Relaxed structures: Ba2ZrPbO6

Superlattices of Ba2ZrPbO6 and Ca2ZrPbO6 were built with (001) interfaces. Each has n planes of Ba and then n of Ca, and n was varied. Indices refer to the conventional cell of the ordered crystal (C2/m). Each stands free: its atoms and lattice relaxed, so the two kinds of layer share one in-plane lattice. The two pure crystals are given unstrained, in the same structure.

Ba2ZrPbO6 (C2/m), relaxed in HSE06 (VASP):
{"group": "C2/m", "cell": {"a": 10.337, "b": 5.968, "c": 5.985, "beta": 125.38}, "sites": [["Ba", "4i", 0.2499, 0, 0.7511], ["O", "4i", 0.2458, 0, 0.2834], ["O", "8j", 0.0193, 0.2459, 0.7736], ["Pb", "2d", 0, 0.5, 0.5], ["Zr", "2a", 0, 0, 0]]}

BaCaZrPbO6 (Cm), 1 + 1 superlattice, unstable to distortion according to a learned potential, relaxed in PBEsol (GPAW):
{"group": "Cm", "cell": {"a": 10.071, "b": 5.909, "c": 5.85, "beta": 125.34}, "sites": [["Ba", "2a", 0.251, 0, 0.7559], ["Ca", "2a", 0.2505, 0.5, 0.2217], ["O", "2a", 0.2438, 0, 0.3093], ["O", "2a", 0.2556, 0.5, 0.6381], ["O", "4b", 0.0504, 0.2629, 0.825], ["O", "4b", 0.4477, 0.2732, 0.2123], ["Pb", "2a", 0.0023, 0.5, 0.5002], ["Zr", "2a", 0.0007, 0, 0.0002]]}

BaCaZrPbO6 (Cm), 1 + 1 superlattice, unstable to distortion according to a learned potential, relaxed in r2SCAN (VASP):
{"group": "Cm", "cell": {"a": 10.131, "b": 5.939, "c": 5.882, "beta": 125.36}, "sites": [["Ba", "2a", 0.2492, 0.5, 0.2448], ["Ca", "2a", 0.2496, 0, 0.7776], ["O", "2a", 0.245, 0, 0.3607], ["O", "2a", 0.2556, 0.5, 0.6892], ["O", "4b", 0.0516, 0.2279, 0.7874], ["O", "4b", 0.45, 0.2373, 0.1764], ["Pb", "2a", 0.498, 0, 0.5], ["Zr", "2a", 0.4993, 0.5, 0]]}

BaCaZrPbO6 (C2/m), 2 + 2 superlattice, relaxed in PBEsol (GPAW):
{"group": "C2/m", "cell": {"a": 10.096, "b": 5.89, "c": 10.114, "beta": 109.15}, "sites": [["Ba", "4i", 0.124, 0.5, 0.376], ["Ca", "4i", 0.1077, 0, 0.8555], ["O", "4i", 0.1544, 0, 0.4014], ["O", "4i", 0.193, 0.5, 0.9366], ["O", "8j", 0.0837, 0.238, 0.1498], ["O", "8j", 0.1197, 0.2482, 0.6595], ["Pb", "2b", 0, 0.5, 0], ["Pb", "2c", 0, 0, 0.5], ["Zr", "4i", 0.2415, 0, 0.233]]}

BaCaZrPbO6 (C2/m), 2 + 2 superlattice, relaxed in r2SCAN (VASP):
{"group": "C2/m", "cell": {"a": 10.156, "b": 5.922, "c": 10.161, "beta": 109.14}, "sites": [["Ba", "4i", 0.1241, 0.5, 0.376], ["Ca", "4i", 0.1084, 0, 0.8561], ["O", "4i", 0.1543, 0, 0.402], ["O", "4i", 0.192, 0.5, 0.9359], ["O", "8j", 0.0842, 0.2387, 0.1492], ["O", "8j", 0.1194, 0.2481, 0.659], ["Pb", "2b", 0, 0.5, 0], ["Pb", "2c", 0, 0, 0.5], ["Zr", "4i", 0.2416, 0, 0.2334]]}

Ca2ZrPbO6 (C2/m), relaxed in PBEsol (GPAW):
{"group": "C2/m", "cell": {"a": 9.888, "b": 5.79, "c": 5.694, "beta": 125.0}, "sites": [["Ca", "4i", 0.2498, 0.5, 0.2206], ["O", "4i", 0.2432, 0, 0.3668], ["O", "8j", 0.0702, 0.2459, 0.8255], ["Pb", "2d", 0, 0.5, 0.5], ["Zr", "2a", 0, 0, 0]]}

Ca2ZrPbO6 (C2/m), relaxed in r2SCAN (VASP):
{"group": "C2/m", "cell": {"a": 9.949, "b": 5.816, "c": 5.729, "beta": 125.05}, "sites": [["Ca", "4i", 0.25, 0.5, 0.2217], ["O", "4i", 0.2439, 0, 0.3661], ["O", "8j", 0.0692, 0.2463, 0.824], ["Pb", "2d", 0, 0.5, 0.5], ["Zr", "2a", 0, 0, 0]]}
